Relaxed structures: Ga4Al3Sb7

One point defect at a time was put into Ga4Al3Sb7: Sb-on-Ga antisite (site 4 of 4); Sb vacancy (site 3 of 7); Ga-on-Sb antisite (site 7 of 7). The perfect cell has 42 atoms. Its lattice was held, and the atoms relaxed.

Ga4Al3Sb7 (R3m), relaxed in r2SCAN:
{"group": "R3m", "cell": {"a": 4.353, "c": 74.521}, "sites": [["Al", "3a", 0, 0, 0.286], ["Al", "3a", 0, 0, 0.4287], ["Al", "3a", 0, 0, 0.5713], ["Ga", "3a", 0, 0, 0.0002], ["Ga", "3a", 0, 0, 0.143], ["Ga", "3a", 0, 0, 0.7142], ["Ga", "3a", 0, 0, 0.857], ["Sb", "3a", 0, 0, 0.1073], ["Sb", "3a", 0, 0, 0.25], ["Sb", "3a", 0, 0, 0.3928], ["Sb", "3a", 0, 0, 0.5355], ["Sb", "3a", 0, 0, 0.6787], ["Sb", "3a", 0, 0, 0.8214], ["Sb", "3a", 0, 0, 0.9646]]}

A neutral Sb-on-Ga antisite (site 4 of 4) in Ga4Al3Sb7 (R3m), 42-atom cell, spin-polarized, relaxed in r2SCAN:
42
Lattice="-6.5295 -3.7698 0 0 -7.5396 0 2.1765 1.2566 24.8405" pbc="T T T"
Sb -4.357 -7.543 2.618
Sb -2.182 -3.773 2.588
Sb -0.005 -0.002 2.618
Al -2.181 -6.276 3.479
Al -4.349 -2.521 3.479
Al -0.017 -2.523 3.475
Sb -0.027 -2.529 6.144
Sb -2.183 -6.272 6.151
Sb -4.347 -2.524 6.151
Al -2.184 -8.779 7.033
Al -4.384 -5.044 7.014
Al 0.011 -5.041 7.033
Sb -2.182 -8.563 9.684
Sb -4.581 -5.158 9.654
Sb 0.199 -5.148 9.684
Ga -4.359 -7.537 10.715
Sb -2.194 -3.78 10.666
Ga -0.001 -0.007 10.715
Sb -4.338 -7.529 13.359
Sb 0.016 0.008 13.359
Sb -2.154 -3.757 13.603
Ga -4.369 -10.025 14.263
Ga -2.161 -6.311 14.263
Ga 0.052 -2.483 14.271
Sb -4.364 -10.042 16.909
Sb -2.173 -6.298 16.909
Sb 0.022 -2.501 16.915
Al -4.337 -5.017 17.782
Al -0.006 -5.019 17.78
Al -2.173 -1.266 17.78
Sb -4.344 -5.021 20.44
Sb -0.001 -5.02 20.439
Sb -2.171 -1.261 20.439
Ga -4.347 -7.539 21.297
Ga 0.004 -7.535 21.297
Ga -2.175 -3.769 21.314
Sb -4.352 -7.542 23.937
Sb -0.001 -7.537 23.937
Sb -2.182 -3.773 23.948
Ga -2.178 -6.286 24.807
Ga 2.173 -6.283 24.807
Ga -0.001 -2.514 24.785

A neutral Sb-on-Ga antisite (site 4 of 4) in Ga4Al3Sb7 (R3m), 42-atom cell, spin-polarized, relaxed in PBEsol (doubtful: it relaxed to a cell whose proportions differ from the given one's by over 8%):
42
Lattice="-6.5087 -3.7578 0 0 -7.5156 0 2.1696 1.2526 24.7425" pbc="T T T"
Sb -4.342 -7.518 2.6
Sb -2.173 -3.76 2.568
Sb -0.003 -0.002 2.6
Al -2.173 -6.255 3.457
Al -4.334 -2.512 3.457
Al -0.015 -2.514 3.453
Sb -2.173 -6.255 6.124
Sb -4.334 -2.513 6.124
Sb -0.023 -2.518 6.119
Al -2.175 -8.754 7.003
Al -4.364 -5.025 6.98
Al 0.009 -5.022 7.003
Sb -2.178 -8.538 9.649
Sb -4.558 -5.137 9.617
Sb 0.195 -5.132 9.649
Sb -2.186 -3.767 10.62
Ga -4.347 -7.511 10.685
Ga 0 -0.009 10.685
Sb -4.325 -7.505 13.315
Sb 0.017 0.007 13.315
Sb -2.148 -3.746 13.541
Ga -4.356 -9.993 14.208
Ga -2.154 -6.291 14.208
Ga 0.051 -2.476 14.217
Sb -4.352 -10.013 16.843
Sb -2.169 -6.278 16.843
Sb 0.017 -2.496 16.85
Al -4.327 -5.003 17.718
Al -0.009 -5.005 17.716
Al -2.169 -1.263 17.716
Sb -4.331 -5.006 20.367
Sb -0.001 -5.003 20.366
Sb -2.164 -1.257 20.366
Ga -4.333 -7.515 21.215
Ga 0.004 -7.511 21.215
Ga -2.169 -3.757 21.233
Sb -4.338 -7.518 23.846
Sb -0.002 -7.513 23.846
Sb -2.175 -3.761 23.858
Ga -2.171 -6.267 24.698
Ga 2.166 -6.263 24.698
Ga -0.001 -2.506 24.674

A neutral Sb vacancy (site 3 of 7) in Ga4Al3Sb7 (R3m), 42-atom cell, relaxed in r2SCAN:
41
Lattice="-6.5295 -3.7698 0 0 -7.5396 0 2.1765 1.2566 24.8405" pbc="T T T"
Sb -4.352 -7.521 2.626
Sb -0.005 -7.512 2.593
Sb -2.19 -3.747 2.617
Al -4.364 -10.044 3.547
Al -2.176 -6.267 3.535
Al -0.008 -2.492 3.521
Sb -2.175 -6.346 6.236
Sb -0.013 -2.574 6.227
Sb -4.361 -2.594 6.253
Al -4.361 -5.126 7.18
Al 0 -5.089 7.166
Al -2.19 -1.323 7.165
Sb -4.36 -5.236 9.883
Sb 0.001 -5.161 9.863
Sb -2.19 -1.393 9.863
Ga -2.207 -3.913 10.747
Ga 0.016 -0.143 10.745
Ga -4.36 -7.758 10.926
Sb -2.233 -4 13.39
Sb 0.044 -0.229 13.39
Sb -4.36 -7.934 13.645
Ga -2.145 -6.516 14.28
Ga -0.047 -2.744 14.281
Ga -4.359 -3.023 14.844
Sb -1.965 -6.071 16.899
Sb -0.222 -2.296 16.899
Al -4.356 -4.629 17.161
Al -2.794 -8.537 17.693
Al 0.607 -4.764 17.692
Sb -4.359 -4.775 20.054
Sb -2.214 -8.602 20.338
Sb 0.025 -4.831 20.335
Ga 0.035 -7.366 21.149
Ga -4.36 -7.275 21.189
Ga -2.225 -3.599 21.152
Sb -0.005 -7.446 23.842
Sb -2.184 -3.678 23.843
Sb -4.358 -7.395 23.868
Ga -4.36 -9.945 24.736
Ga -2.171 -6.183 24.781
Ga -0.019 -2.411 24.775

A neutral Sb vacancy (site 3 of 7) in Ga4Al3Sb7 (R3m), 42-atom cell, relaxed in PBEsol:
41
Lattice="-6.5087 -3.7578 0 0 -7.5156 0 2.1696 1.2526 24.7425" pbc="T T T"
Sb -4.338 -7.502 2.609
Sb -0.004 -7.493 2.566
Sb -2.184 -3.739 2.598
Al -4.352 -10.015 3.539
Al -2.166 -6.25 3.524
Al -0.009 -2.485 3.508
Sb -2.166 -6.324 6.218
Sb -4.348 -2.586 6.239
Sb -0.015 -2.564 6.207
Al -4.347 -5.111 7.165
Al 0.001 -5.069 7.155
Al -2.183 -1.316 7.153
Sb 0 -5.136 9.848
Sb -2.182 -1.38 9.847
Sb -4.346 -5.218 9.862
Ga -2.205 -3.895 10.732
Ga 0.022 -0.138 10.73
Ga -4.346 -7.73 10.909
Sb -2.245 -3.962 13.37
Sb 0.061 -0.204 13.369
Sb -4.347 -7.897 13.617
Ga -2.137 -6.483 14.254
Ga -0.048 -2.724 14.252
Ga -4.347 -2.963 14.855
Sb -1.94 -6.045 16.867
Sb -0.24 -2.284 16.865
Al -4.343 -4.598 17.1
Al -2.828 -8.539 17.55
Al 0.648 -4.779 17.548
Sb -4.345 -4.773 19.952
Sb -2.21 -8.586 20.2
Sb 0.029 -4.828 20.198
Ga 0.029 -7.348 21.038
Ga -2.211 -3.592 21.039
Ga -4.346 -7.267 21.078
Sb -4.344 -7.382 23.747
Sb -0.008 -7.436 23.72
Sb -2.174 -3.68 23.721
Ga -4.346 -9.92 24.62
Ga -2.164 -6.171 24.676
Ga -0.019 -2.412 24.668

A neutral Ga-on-Sb antisite (site 7 of 7) in Ga4Al3Sb7 (R3m), 42-atom cell, relaxed in r2SCAN:
42
Lattice="-6.5295 -3.7698 0 0 -7.5396 0 2.1765 1.2566 24.8405" pbc="T T T"
Ga -4.354 -7.541 0.004
Ga -0.001 0 0.004
Ga -2.176 -3.77 0.179
Ga -2.177 -3.77 2.648
Sb -4.354 -7.542 2.662
Sb -0.002 -7.539 2.662
Al -2.18 -6.147 3.46
Al -4.237 -2.584 3.46
Al -0.119 -2.582 3.457
Sb -2.176 -6.283 6.169
Sb -4.353 -2.513 6.169
Sb 0.001 -2.513 6.168
Al -4.348 -5.023 7.061
Al -0.004 -5.023 7.06
Al -2.176 -1.261 7.06
Sb -2.175 -8.793 9.754
Sb -4.353 -5.027 9.754
Sb 0.004 -5.026 9.754
Ga -4.352 -7.539 10.639
Ga -2.175 -3.769 10.634
Ga 0.001 0 10.639
Sb -4.352 -7.539 13.306
Sb -2.175 -3.769 13.303
Sb 0.001 0 13.306
Ga -2.176 -6.283 14.187
Ga -4.352 -2.513 14.187
Ga 0.001 -2.513 14.188
Sb -2.176 -6.282 16.859
Sb -4.352 -2.514 16.859
Sb 0 -2.513 16.862
Al -2.178 -8.795 17.757
Al -4.352 -5.026 17.757
Al 0 -5.028 17.757
Sb -4.354 -5.027 20.441
Sb 0 -5.025 20.441
Sb -2.176 -1.257 20.441
Ga -4.356 -7.538 21.335
Ga -2.174 -3.769 21.335
Ga 0 -0.003 21.335
Sb -4.378 -7.526 23.989
Sb -2.153 -3.756 23.991
Sb -0.001 -0.028 23.989

A neutral Ga-on-Sb antisite (site 7 of 7) in Ga4Al3Sb7 (R3m), 42-atom cell, relaxed in PBEsol (doubtful: it relaxed to a cell whose proportions differ from the given one's by over 8%):
42
Lattice="-6.5087 -3.7578 0 0 -7.5156 0 2.1696 1.2526 24.7425" pbc="T T T"
Ga -4.341 -7.517 0.01
Ga -0.002 -0.001 0.01
Ga -2.17 -3.758 0.186
Ga -2.171 -3.758 2.646
Sb -4.34 -7.518 2.66
Sb -0.003 -7.515 2.66
Al -2.174 -6.126 3.435
Al -4.222 -2.577 3.435
Al -0.121 -2.575 3.431
Sb -4.341 -10.019 6.136
Sb -2.169 -6.265 6.136
Sb 0.003 -2.503 6.134
Al -4.332 -5.006 7.027
Al -0.005 -5.006 7.027
Al -2.169 -1.259 7.027
Sb -2.167 -8.765 9.713
Sb -4.339 -5.01 9.713
Sb 0.004 -5.01 9.713
Ga -4.338 -7.514 10.593
Ga -2.168 -3.757 10.588
Ga 0.002 0.001 10.593
Sb -2.168 -3.757 13.248
Sb -4.338 -7.515 13.251
Sb 0.001 0 13.251
Ga -2.169 -6.263 14.128
Ga -4.339 -2.505 14.128
Ga 0.001 -2.505 14.13
Sb -2.169 -6.262 16.791
Sb -4.338 -2.506 16.791
Sb 0 -2.505 16.794
Al -2.171 -8.767 17.691
Al -4.338 -5.01 17.691
Al 0 -5.012 17.691
Sb -4.341 -5.011 20.368
Sb 0 -5.009 20.368
Sb -2.168 -1.253 20.368
Ga -4.342 -7.515 21.256
Ga -2.168 -3.757 21.256
Ga 0 -0.003 21.256
Sb -4.366 -7.502 23.903
Sb -2.145 -3.743 23.904
Sb -0.001 -0.03 23.903
